Relaxed structures: Y4MgZnSe8

In Y4MgZnSe8, one Se atom in 16 (next to 1 Mg and 3 Y) was replaced by S, As or Sb. All runs used one cell of 28 atoms, in which the atoms and the lattice relaxed.

Y4MgZnSe8 (I-4m2), relaxed in PBE (VASP):
{"group": "I-4m2", "cell": {"a": 8.209, "c": 11.6}, "sites": [["Mg", "2d", 0, 0.5, 0.75], ["Se", "8i", 0, 0.2409, 0.6206], ["Se", "8i", 0, 0.2537, 0.1267], ["Y", "8i", 0, 0.25, 0.375], ["Zn", "2a", 0, 0, 0]]}

S substituting for Se (next to 1 Mg and 3 Y) in Y4MgZnSe8 (I-4m2), 1 in 16, relaxed in PBE (VASP):
28
Lattice="5.791 0 5.791 5.7847 0.0061 -5.7847 0.0061 11.566 -0.0061" pbc="T T T"
Zn 5.78 0.025 -5.78
Se 7.172 4.403 -4.379
S 4.443 7.144 -4.443
Se 4.323 1.506 -4.323
Y 4.327 4.401 -4.327
Y 7.19 7.247 -4.337
Se 7.254 10.114 -4.323
Mg 2.99 8.58 -2.99
Y 4.339 1.442 -1.452
Se 1.466 1.472 -1.466
Se 4.315 4.329 -1.458
Se 7.247 7.253 -1.456
Se 10.114 10.114 -1.463
Se 7.183 1.405 -1.392
Y 1.439 4.348 -1.439
Se 10.17 4.403 -1.381
Se 1.41 7.197 -1.41
Y 10.128 7.247 -1.399
Y 7.238 10.127 -1.447
Se 4.388 10.151 -1.42
Zn 5.768 5.798 0.023
Se 4.396 1.385 1.395
Y 4.355 10.101 1.436
Se 7.211 10.151 1.403
Y 7.243 1.442 1.452
Se 7.249 4.329 1.476
Se 4.295 7.237 1.496
Mg 2.899 2.895 2.892

As substituting for Se (next to 1 Mg and 3 Y) in Y4MgZnSe8 (I-4m2), 1 in 16, spin-polarized, relaxed in PBE (VASP):
28
Lattice="5.7507 0 5.7507 5.8253 -0.0327 -5.8253 -0.0326 11.6735 0.0326" pbc="T T T"
Zn 5.823 -0.032 -5.823
Se 4.35 1.449 -4.35
Y 4.384 4.34 -4.384
As 4.367 7.205 -4.367
Se 7.237 10.143 -4.33
Mg 2.9 8.756 -2.9
Se 1.467 1.486 -1.467
Y 4.346 1.45 -1.471
Se 4.333 4.333 -1.492
Y 1.455 4.371 -1.455
Se 7.223 7.3 -1.473
Se 10.081 10.143 -1.487
Y 7.202 10.193 -1.451
Se 7.194 1.371 -1.443
Se 1.396 7.229 -1.396
Se 4.357 10.281 -1.375
Zn 5.766 5.812 -0.016
Se 4.374 1.396 1.377
Y 7.222 1.45 1.405
Se 7.243 4.333 1.418
Se 1.406 4.434 1.391
Y 1.415 7.285 1.436
Se 7.125 10.281 1.394
Se 4.293 7.317 1.457
Y 4.288 10.226 1.462
Mg 2.873 2.898 2.877
Se 4.36 4.434 4.344
Y 4.314 7.285 4.336

Sb substituting for Se (next to 1 Mg and 3 Y) in Y4MgZnSe8 (I-4m2), 1 in 16, spin-polarized, relaxed in PBE (VASP):
28
Lattice="5.7684 0 5.7684 5.8533 -0.0429 -5.8533 -0.0428 11.7276 0.0428" pbc="T T T"
Zn 5.81 11.667 -5.81
Se 4.358 1.396 -4.358
Y 4.435 4.257 -4.435
Sb 4.275 7.303 -4.275
Se 7.264 10.162 -4.349
Mg 2.733 8.975 -2.733
Se 7.226 1.359 -1.457
Se 1.479 1.482 -1.479
Y 4.369 1.463 -1.469
Se 4.365 4.336 -1.522
Y 1.482 4.372 -1.482
Se 7.265 7.32 -1.496
Y 7.231 10.226 -1.462
Se 10.118 10.162 -1.496
Se 1.378 7.228 -1.378
Se 4.389 10.358 -1.341
Zn 5.813 5.82 -0.045
Se 4.386 1.415 1.382
Y 7.238 1.463 1.4
Se 7.29 4.336 1.404
Se 1.425 4.438 1.373
Y 1.49 7.293 1.433
Se 4.34 7.369 1.428
Se 7.109 10.358 1.379
Y 4.282 10.299 1.487
Mg 2.879 2.906 2.889
Se 4.396 4.438 4.344
Y 4.335 7.293 4.279
